Relaxed structures: Fe4CoNi3B4

In Fe4CoNi3B4, every Ni atom was replaced by Mn, Cu, Pd or Pt. Each began in the structure of Fe4CoNi3B4, and the atoms and the lattice relaxed within its symmetry.

Fe4CoNi3B4 (Amm2), spin-polarized, relaxed in r2SCAN (VASP):
{"group": "Amm2", "cell": {"a": 7.174, "b": 4.164, "c": 7.12}, "sites": [["B", "8f", 0.2499, 0.2451, 0.5017], ["Co", "2a", 0, 0, 0.5841], ["Fe", "2a", 0, 0, 0.9116], ["Fe", "2b", 0.5, 0, 0.414], ["Fe", "4c", 0.3363, 0, 0.752], ["Ni", "2b", 0.5, 0, 0.0835], ["Ni", "4c", 0.1674, 0, 0.2479]]}

Fe4CoMn3B4 (Amm2), spin-polarized, relaxed in PBEsol (VASP):
{"group": "Amm2", "cell": {"a": 6.974, "b": 4.113, "c": 7.104}, "sites": [["B", "8f", 0.2497, 0.2452, 0.4999], ["Co", "2a", 0, 0, 0.5858], ["Fe", "2a", 0, 0, 0.9127], ["Fe", "2b", 0.5, 0, 0.4101], ["Fe", "4c", 0.3354, 0, 0.752], ["Mn", "2b", 0.5, 0, 0.0907], ["Mn", "4c", 0.1608, 0, 0.2486]]}

Fe4CoCu3B4 (Amm2), spin-polarized, relaxed in PBEsol (VASP):
{"group": "Amm2", "cell": {"a": 7.012, "b": 4.245, "c": 7.158}, "sites": [["B", "8f", 0.2446, 0.2263, 0.4977], ["Co", "2a", 0, 0, 0.5856], ["Cu", "2b", 0.5, 0, 0.0876], ["Cu", "4c", 0.1664, 0, 0.2414], ["Fe", "2a", 0, 0, 0.9156], ["Fe", "2b", 0.5, 0, 0.4236], ["Fe", "4c", 0.3341, 0, 0.757]]}

Fe4CoPd3B4 (Amm2), spin-polarized, relaxed in PBEsol (VASP):
{"group": "Amm2", "cell": {"a": 7.323, "b": 4.427, "c": 7.326}, "sites": [["B", "8f", 0.2477, 0.2145, 0.5006], ["Co", "2a", 0, 0, 0.5815], ["Fe", "2a", 0, 0, 0.9116], ["Fe", "2b", 0.5, 0, 0.4262], ["Fe", "4c", 0.3363, 0, 0.7601], ["Pd", "2b", 0.5, 0, 0.0819], ["Pd", "4c", 0.1719, 0, 0.2382]]}

Fe4CoPt3B4 (Amm2), spin-polarized, relaxed in PBEsol (VASP):
{"group": "Amm2", "cell": {"a": 7.451, "b": 4.459, "c": 7.308}, "sites": [["B", "8f", 0.2515, 0.2157, 0.5029], ["Co", "2a", 0, 0, 0.5809], ["Fe", "2a", 0, 0, 0.9113], ["Fe", "2b", 0.5, 0, 0.4248], ["Fe", "4c", 0.337, 0, 0.7566], ["Pt", "2b", 0.5, 0, 0.0773], ["Pt", "4c", 0.1714, 0, 0.2406]]}

Fe4CoPd3B4 (Amm2), held on the lattice of Fe4CoNi3B4, spin-polarized, relaxed in r2SCAN (VASP):
{"group": "Amm2", "cell": {"a": 7.174, "b": 4.163, "c": 7.12}, "sites": [["B", "8f", 0.2488, 0.2233, 0.5003], ["Co", "2a", 0, 0, 0.5816], ["Fe", "2a", 0, 0, 0.9089], ["Fe", "2b", 0.5, 0, 0.4218], ["Fe", "4c", 0.3407, 0, 0.7584], ["Pd", "2b", 0.5, 0, 0.087], ["Pd", "4c", 0.1686, 0, 0.2413]]}

Fe4CoPd3B4 (Amm2), held on the lattice of Fe4CoNi3B4, spin-polarized, relaxed in PBEsol (VASP):
{"group": "Amm2", "cell": {"a": 7.002, "b": 4.171, "c": 7.035}, "sites": [["B", "8f", 0.2443, 0.229, 0.499], ["Co", "2a", 0, 0, 0.5874], ["Fe", "2a", 0, 0, 0.9123], ["Fe", "2b", 0.5, 0, 0.4229], ["Fe", "4c", 0.3401, 0, 0.7551], ["Pd", "2b", 0.5, 0, 0.0841], ["Pd", "4c", 0.17, 0, 0.2437]]}
